Relaxed structures: Mg4Sn3

One point defect at a time was put into Mg4Sn3: Sn-on-Mg antisite (next to 7 Mg and 5 Sn); Sn vacancy (next to 9 Mg and 3 Sn); Sn interstitial. The perfect cell has 35 atoms. Its lattice was held, and the atoms relaxed.

Mg4Sn3 (Immm), relaxed in LDA (CP2K):
{"group": "Immm", "cell": {"a": 3.285, "b": 4.321, "c": 22.534}, "sites": [["Mg", "4i", 0, 0, 0.2871], ["Mg", "4i", 0, 0, 0.4278], ["Sn", "2a", 0, 0, 0], ["Sn", "4i", 0, 0, 0.1486]]}

A neutral Sn-on-Mg antisite (next to 7 Mg and 5 Sn) in Mg4Sn3 (Immm), 35-atom cell, relaxed in r2SCAN (our DFT code):
35
Lattice="6.5925 -4.3311 0 3.2962 8.6622 0 -4.9444 -2.1655 11.4008" pbc="T T T"
Sn -0.005 -0.002 0.01
Sn 3.301 0.002 0.01
Mg 4.944 -2.166 1.626
Mg 1.628 2.124 1.644
Mg 4.962 2.131 1.637
Mg 8.223 2.2 1.637
Mg 4.964 6.539 1.644
Sn 3.296 4.331 3.139
Sn -0.024 -0.001 3.439
Sn 3.32 0.001 3.439
Sn 6.615 -0.009 3.418
Sn 6.57 4.34 3.418
Mg 1.629 -2.172 4.862
Mg 4.944 -2.166 4.867
Mg 1.667 2.172 4.862
Mg 4.944 2.175 4.859
Mg 1.648 6.487 4.859
Sn 3.296 4.331 6.356
Mg 3.239 -4.334 6.574
Mg -0.008 -0.012 6.561
Mg 3.304 0.012 6.561
Mg 0.057 4.334 6.574
Sn -1.648 2.166 7.952
Sn -1.679 -2.11 8.074
Sn 1.687 -2.094 8.087
Sn 1.609 2.094 8.087
Sn 4.976 2.11 8.074
Mg 0 -4.331 9.644
Mg -3.32 0.02 9.78
Mg -0.027 0.007 9.79
Mg 3.323 -0.007 9.79
Mg 0.023 4.311 9.78
Sn 1.637 -2.171 11.396
Sn -1.648 2.166 11.372
Sn 1.659 2.171 11.396

A neutral Sn-on-Mg antisite (next to 7 Mg and 5 Sn) in Mg4Sn3 (Immm), 35-atom cell, relaxed in PBEsol (our DFT code):
35
Lattice="6.5729 -4.3367 0 3.2864 8.6735 0 -4.9297 -2.1684 11.3143" pbc="T T T"
Sn 6.57 -4.332 0.004
Sn 3.289 -0.005 0.004
Mg 4.93 -2.168 1.615
Mg 1.63 2.137 1.627
Mg 4.944 2.141 1.625
Mg 8.201 2.195 1.625
Mg 4.943 6.536 1.627
Sn 3.286 4.337 3.152
Sn -0.019 -0.003 3.378
Sn 3.305 0.003 3.378
Sn 6.594 -0.011 3.375
Sn 6.552 4.347 3.375
Mg 1.626 -2.173 4.828
Mg 4.93 -2.168 4.826
Mg 1.66 2.173 4.828
Mg 4.93 2.178 4.826
Mg 1.643 6.496 4.826
Sn 3.286 4.337 6.374
Mg 3.244 -4.333 6.512
Mg -0.01 -0.011 6.496
Mg 3.297 0.011 6.496
Mg 0.043 4.333 6.512
Sn -1.643 2.168 7.914
Sn -1.675 -2.116 8.014
Sn 1.675 -2.096 8.027
Sn 1.611 2.096 8.027
Sn 4.961 2.116 8.014
Mg 0 -4.337 9.605
Mg -3.307 0.024 9.701
Mg -0.025 0.005 9.715
Mg 3.312 -0.005 9.715
Mg 0.02 4.313 9.701
Sn 1.634 -2.172 11.313
Sn -1.643 2.168 11.291
Sn 1.652 2.172 11.313

A neutral Sn vacancy (next to 9 Mg and 3 Sn) in Mg4Sn3 (Immm), 35-atom cell, relaxed in r2SCAN (our DFT code):
34
Lattice="6.5925 -4.3311 0 3.2962 8.6622 0 -4.9444 -2.1655 11.4008" pbc="T T T"
Sn 3.296 4.331 0.183
Mg 4.944 -2.166 1.627
Mg 1.644 2.178 1.648
Mg 4.948 6.484 1.648
Mg 4.947 2.169 1.663
Mg 8.238 2.162 1.663
Sn -0.001 -0.075 3.392
Sn 6.805 -0.019 3.419
Sn 3.298 0.075 3.392
Sn 6.38 4.35 3.419
Mg 4.944 -2.166 4.788
Mg 4.961 2.158 4.848
Mg 1.631 6.504 4.848
Mg 1.625 -2.184 4.859
Mg 1.671 2.184 4.859
Mg 3.277 -4.332 6.535
Mg -0.004 -0.004 6.538
Mg 3.3 0.004 6.538
Mg 0.019 4.332 6.535
Mg 3.296 4.331 6.528
Sn -1.648 2.166 7.917
Sn -1.66 -2.158 8.023
Sn 1.63 -2.146 8.021
Sn 1.666 2.146 8.021
Sn 4.956 2.158 8.023
Mg 0 -4.331 9.733
Mg 3.324 -0.073 9.776
Mg -3.271 0.078 9.763
Mg -0.028 0.073 9.776
Mg -0.026 4.253 9.763
Sn 1.662 -6.471 11.346
Sn -1.662 -2.191 11.346
Sn 1.604 -2.158 11.395
Sn 1.692 2.158 11.395

A neutral Sn vacancy (next to 9 Mg and 3 Sn) in Mg4Sn3 (Immm), 35-atom cell, relaxed in PBEsol (our DFT code):
34
Lattice="6.5729 -4.3367 0 3.2864 8.6735 0 -4.9297 -2.1684 11.3143" pbc="T T T"
Sn 3.286 4.337 0.137
Mg 4.93 -2.168 1.622
Mg 8.216 2.149 1.648
Mg 1.653 2.2 1.638
Mg 4.929 2.188 1.648
Mg 4.92 6.474 1.638
Sn -0.012 -0.062 3.341
Sn 3.298 0.062 3.341
Sn 6.731 -0.014 3.367
Sn 6.415 4.351 3.367
Mg 1.611 -2.205 4.811
Mg 4.93 -2.168 4.776
Mg 1.675 2.205 4.811
Mg 4.931 2.187 4.809
Mg 1.642 6.487 4.809
Mg 3.282 -4.337 6.484
Mg 0.001 0.001 6.479
Mg 3.286 -0.001 6.479
Mg 0.004 4.337 6.484
Mg 3.286 4.337 6.466
Sn -1.643 2.168 7.919
Sn -1.65 -2.162 7.976
Sn 1.63 -2.153 7.976
Sn 1.656 2.153 7.976
Sn 4.936 2.162 7.976
Mg 0 -4.337 9.665
Mg -3.27 0.049 9.694
Mg -0.022 0.048 9.7
Mg 3.309 -0.048 9.7
Mg -0.017 4.288 9.694
Sn 1.654 -6.476 11.289
Sn -1.654 -2.197 11.289
Sn 1.601 -2.161 11.302
Sn 1.685 2.161 11.302

A neutral Sn interstitial in Mg4Sn3 (Immm), 35-atom cell, relaxed in r2SCAN (our DFT code):
36
Lattice="6.5925 -4.3311 0 3.2962 8.6622 0 -4.9444 -2.1655 11.4008" pbc="T T T"
Sn 3.296 0 0.148
Sn 6.573 4.213 0.131
Sn 3.316 4.449 0.131
Sn 6.657 0.115 0.217
Sn 3.232 8.547 0.217
Mg 4.973 -2.169 1.564
Mg 1.62 2.169 1.564
Mg 4.888 2.204 1.624
Mg 5.001 6.458 1.624
Mg 8.241 2.166 1.763
Sn 3.296 0 3.34
Sn -0.004 0.004 3.413
Sn 6.596 -0.004 3.413
Sn 3.284 4.317 3.407
Sn 6.605 4.346 3.407
Mg 1.627 -2.179 4.739
Mg 4.965 2.179 4.739
Mg 4.939 -2.161 4.759
Mg 1.654 2.161 4.759
Mg 1.648 6.497 4.833
Mg 3.296 0 6.342
Mg -0.084 0.054 6.471
Mg 0.084 4.277 6.471
Mg 3.28 -4.31 6.565
Mg 3.312 4.31 6.565
Sn 1.667 -2.001 7.68
Sn 4.925 2.001 7.68
Sn -1.648 -2.166 7.822
Sn 1.625 2.064 7.829
Sn -1.625 2.267 7.829
Sn 1.648 -4.331 9.566
Mg 0.458 -0.129 9.698
Mg 3.296 0 9.682
Mg -2.289 0.08 9.73
Mg 2.289 4.251 9.73
Mg -0.458 4.46 9.698

A neutral Sn interstitial in Mg4Sn3 (Immm), 35-atom cell, relaxed in PBEsol (our DFT code):
36
Lattice="6.5729 -4.3367 0 3.2864 8.6735 0 -4.9297 -2.1684 11.3143" pbc="T T T"
Sn 3.286 0 0.098
Sn 6.547 4.209 0.142
Sn 3.313 4.464 0.142
Sn 6.628 0.131 0.192
Sn 3.231 8.542 0.192
Mg 4.959 -2.171 1.528
Mg 1.614 2.171 1.528
Mg 4.86 2.194 1.617
Mg 4.999 6.479 1.617
Mg 8.216 2.168 1.751
Sn 3.286 0 3.288
Sn -0.001 0.008 3.36
Sn 6.574 -0.008 3.36
Sn 3.277 4.324 3.371
Sn 6.582 4.35 3.371
Mg 1.62 -2.18 4.715
Mg 4.92 -2.165 4.715
Mg 1.653 2.165 4.715
Mg 4.953 2.18 4.715
Mg 1.643 6.505 4.808
Mg 3.286 0 6.282
Mg -0.088 0.048 6.411
Mg 0.088 4.289 6.411
Mg 3.264 -4.32 6.522
Mg 3.308 4.32 6.522
Sn 1.664 -1.998 7.665
Sn 4.909 1.998 7.665
Sn -1.643 -2.168 7.816
Sn 1.623 2.059 7.775
Sn -1.623 2.278 7.775
Sn 1.643 -4.337 9.528
Mg 0.44 -0.096 9.627
Mg 3.286 0 9.617
Mg -0.44 4.433 9.627
Mg -2.288 0.115 9.663
Mg 2.288 4.222 9.663
